Relaxed structures: Pt3Rh3Al2

In Pt3Rh3Al2, every Pt atom was replaced by Ni, Ru or Ir. Each began in the structure of Pt3Rh3Al2, and the atoms and the lattice relaxed within its symmetry.

Pt3Rh3Al2 (Pmmm), relaxed in LDA (our DFT code):
{"group": "Pmmm", "cell": {"a": 3.757, "b": 3.8, "c": 7.692}, "sites": [["Al", "2r", 0, 0.5, 0.2546], ["Pt", "1a", 0, 0, 0], ["Pt", "1c", 0, 0, 0.5], ["Pt", "1f", 0.5, 0.5, 0], ["Rh", "1h", 0.5, 0.5, 0.5], ["Rh", "2s", 0.5, 0, 0.2521]]}

Pt3Rh3Al2 (Pmmm), relaxed in HSE06 (our DFT code):
{"group": "Pmmm", "cell": {"a": 3.78, "b": 3.827, "c": 7.762}, "sites": [["Al", "2r", 0, 0.5, 0.2548], ["Pt", "1a", 0, 0, 0], ["Pt", "1c", 0, 0, 0.5], ["Pt", "1f", 0.5, 0.5, 0], ["Rh", "1h", 0.5, 0.5, 0.5], ["Rh", "2s", 0.5, 0, 0.252]]}

Ni3Rh3Al2 (Pmmm), spin-polarized, relaxed in PBEsol (VASP):
{"group": "Pmmm", "cell": {"a": 3.008, "b": 4.016, "c": 8.093}, "sites": [["Al", "2r", 0, 0.5, 0.243], ["Ni", "1a", 0, 0, 0], ["Ni", "1c", 0, 0, 0.5], ["Ni", "1f", 0.5, 0.5, 0], ["Rh", "1h", 0.5, 0.5, 0.5], ["Rh", "2s", 0.5, 0, 0.2467]]}

Ni3Rh3Al2 (Pmmm), spin-polarized, relaxed in LDA (our DFT code):
{"group": "Pmmm", "cell": {"a": 2.993, "b": 3.972, "c": 8.004}, "sites": [["Al", "2r", 0, 0.5, 0.242], ["Ni", "1a", 0, 0, 0], ["Ni", "1c", 0, 0, 0.5], ["Ni", "1f", 0.5, 0.5, 0], ["Rh", "1h", 0.5, 0.5, 0.5], ["Rh", "2s", 0.5, 0, 0.2466]]}

Ni3Rh3Al2 (Pmmm), spin-polarized, relaxed in HSE06 (our DFT code) (doubtful):
{"group": "Pmmm", "cell": {"a": 2.975, "b": 4.097, "c": 8.308}, "sites": [["Al", "2r", 0, 0.5, 0.2519], ["Ni", "1a", 0, 0, 0], ["Ni", "1c", 0, 0, 0.5], ["Ni", "1f", 0.5, 0.5, 0], ["Rh", "1h", 0.5, 0.5, 0.5], ["Rh", "2s", 0.5, 0, 0.2435]]}

Ru3Rh3Al2 (Pmmm), unstable to distortion according to a learned potential, relaxed in PBEsol (VASP):
{"group": "Pmmm", "cell": {"a": 3.715, "b": 3.729, "c": 7.819}, "sites": [["Al", "2r", 0, 0.5, 0.2546], ["Rh", "1h", 0.5, 0.5, 0.5], ["Rh", "2s", 0.5, 0, 0.2491], ["Ru", "1a", 0, 0, 0], ["Ru", "1c", 0, 0, 0.5], ["Ru", "1f", 0.5, 0.5, 0]]}

Ru3Rh3Al2 (Pmmm), unstable to distortion according to a learned potential, relaxed in LDA (our DFT code):
{"group": "Pmmm", "cell": {"a": 3.691, "b": 3.704, "c": 7.759}, "sites": [["Al", "2r", 0, 0.5, 0.2548], ["Rh", "1h", 0.5, 0.5, 0.5], ["Rh", "2s", 0.5, 0, 0.2491], ["Ru", "1a", 0, 0, 0], ["Ru", "1c", 0, 0, 0.5], ["Ru", "1f", 0.5, 0.5, 0]]}

Ru3Rh3Al2 (Pmmm), unstable to distortion according to a learned potential, relaxed in HSE06 (our DFT code):
{"group": "Pmmm", "cell": {"a": 3.557, "b": 3.733, "c": 8.149}, "sites": [["Al", "2s", 0.5, 0, 0.2563], ["Rh", "1h", 0.5, 0.5, 0.5], ["Rh", "2r", 0, 0.5, 0.2499], ["Ru", "1a", 0, 0, 0], ["Ru", "1c", 0, 0, 0.5], ["Ru", "1f", 0.5, 0.5, 0]]}

Ir3Rh3Al2 (Pmmm), relaxed in PBEsol (VASP):
{"group": "Pmmm", "cell": {"a": 3.797, "b": 3.801, "c": 7.615}, "sites": [["Al", "2r", 0, 0.5, 0.2512], ["Ir", "1a", 0, 0, 0], ["Ir", "1c", 0, 0, 0.5], ["Ir", "1f", 0.5, 0.5, 0], ["Rh", "1h", 0.5, 0.5, 0.5], ["Rh", "2s", 0.5, 0, 0.2504]]}

Ir3Rh3Al2 (Pmmm), relaxed in LDA (our DFT code):
{"group": "Pmmm", "cell": {"a": 3.771, "b": 3.775, "c": 7.563}, "sites": [["Al", "2r", 0, 0.5, 0.2513], ["Ir", "1a", 0, 0, 0], ["Ir", "1c", 0, 0, 0.5], ["Ir", "1f", 0.5, 0.5, 0], ["Rh", "1h", 0.5, 0.5, 0.5], ["Rh", "2s", 0.5, 0, 0.2504]]}

Ir3Rh3Al2 (Pmmm), relaxed in HSE06 (our DFT code):
{"group": "Pmmm", "cell": {"a": 3.788, "b": 3.822, "c": 7.57}, "sites": [["Al", "2s", 0.5, 0, 0.2503], ["Ir", "1a", 0, 0, 0], ["Ir", "1c", 0, 0, 0.5], ["Ir", "1f", 0.5, 0.5, 0], ["Rh", "1h", 0.5, 0.5, 0.5], ["Rh", "2r", 0, 0.5, 0.2505]]}

Ni3Rh3Al2 (Pmmm), held on the lattice of Pt3Rh3Al2, spin-polarized, relaxed in r2SCAN (our DFT code):
{"group": "Pmmm", "cell": {"a": 3.799, "b": 3.842, "c": 7.778}, "sites": [["Al", "2r", 0, 0.5, 0.2538], ["Ni", "1a", 0, 0, 0], ["Ni", "1c", 0, 0, 0.5], ["Ni", "1f", 0.5, 0.5, 0], ["Rh", "1h", 0.5, 0.5, 0.5], ["Rh", "2s", 0.5, 0, 0.2381]]}

Ni3Rh3Al2 (Pmmm), held on the lattice of Pt3Rh3Al2, spin-polarized, relaxed in PBEsol (VASP):
{"group": "Pmmm", "cell": {"a": 3.782, "b": 3.825, "c": 7.746}, "sites": [["Al", "2r", 0, 0.5, 0.2512], ["Ni", "1a", 0, 0, 0], ["Ni", "1c", 0, 0, 0.5], ["Ni", "1f", 0.5, 0.5, 0], ["Rh", "1h", 0.5, 0.5, 0.5], ["Rh", "2s", 0.5, 0, 0.2397]]}

Ni3Rh3Al2 (Pmmm), held on the lattice of Pt3Rh3Al2, spin-polarized, relaxed in LDA (our DFT code) (doubtful):
{"group": "Pmmm", "cell": {"a": 3.758, "b": 3.8, "c": 7.693}, "sites": [["Al", "2r", 0, 0.5, 0.2503], ["Ni", "1a", 0, 0, 0], ["Ni", "1c", 0, 0, 0.5], ["Ni", "1f", 0.5, 0.5, 0], ["Rh", "1h", 0.5, 0.5, 0.5], ["Rh", "2s", 0.5, 0, 0.2396]]}

Ni3Rh3Al2 (Pmmm), held on the lattice of Pt3Rh3Al2, spin-polarized, relaxed in HSE06 (our DFT code):
{"group": "Pmmm", "cell": {"a": 3.78, "b": 3.827, "c": 7.762}, "sites": [["Al", "2r", 0, 0.5, 0.262], ["Ni", "1a", 0, 0, 0], ["Ni", "1c", 0, 0, 0.5], ["Ni", "1f", 0.5, 0.5, 0], ["Rh", "1h", 0.5, 0.5, 0.5], ["Rh", "2s", 0.5, 0, 0.2408]]}
